Relaxed structures: Fe2Co3Ni3

Biaxial strain was applied to Fe2Co3Ni3 in the (001) plane. Positive strain is tensile. The atoms and the rest of the lattice relaxed, so that the only stress is the imposed one.

Fe2Co3Ni3 (P-4m2), -0.8% biaxial strain in the (001) plane, spin-polarized, relaxed in PBEsol (Quantum ESPRESSO):
{"group": "P-4m2", "cell": {"a": 3.477, "c": 6.952}, "sites": [["Co", "1b", 0.5, 0.5, 0], ["Co", "2g", 0, 0.5, 0.7514], ["Fe", "1a", 0, 0, 0], ["Fe", "1d", 0, 0, 0.5], ["Ni", "1c", 0.5, 0.5, 0.5], ["Ni", "2g", 0, 0.5, 0.2513]]}

Fe2Co3Ni3 (P-4m2), -1.6% biaxial strain in the (001) plane, spin-polarized, relaxed in PBEsol (Quantum ESPRESSO):
{"group": "P-4m2", "cell": {"a": 3.449, "c": 7.017}, "sites": [["Co", "1b", 0.5, 0.5, 0], ["Co", "2g", 0, 0.5, 0.7513], ["Fe", "1a", 0, 0, 0], ["Fe", "1d", 0, 0, 0.5], ["Ni", "1c", 0.5, 0.5, 0.5], ["Ni", "2g", 0, 0.5, 0.2512]]}

Fe2Co3Ni3 (P-4m2), -2.4% biaxial strain in the (001) plane, spin-polarized, relaxed in PBEsol (Quantum ESPRESSO):
{"group": "P-4m2", "cell": {"a": 3.421, "c": 7.083}, "sites": [["Co", "1b", 0.5, 0.5, 0], ["Co", "2g", 0, 0.5, 0.7512], ["Fe", "1a", 0, 0, 0], ["Fe", "1d", 0, 0, 0.5], ["Ni", "1c", 0.5, 0.5, 0.5], ["Ni", "2g", 0, 0.5, 0.2511]]}

Fe2Co3Ni3 (P-4m2), -2.4% biaxial strain in the (001) plane, other dimensions held, spin-polarized, relaxed in PBEsol (Quantum ESPRESSO):
{"group": "P-4m2", "cell": {"a": 3.421, "c": 6.883}, "sites": [["Co", "1b", 0.5, 0.5, 0], ["Co", "2g", 0, 0.5, 0.7513], ["Fe", "1a", 0, 0, 0], ["Fe", "1d", 0, 0, 0.5], ["Ni", "1c", 0.5, 0.5, 0.5], ["Ni", "2g", 0, 0.5, 0.2512]]}
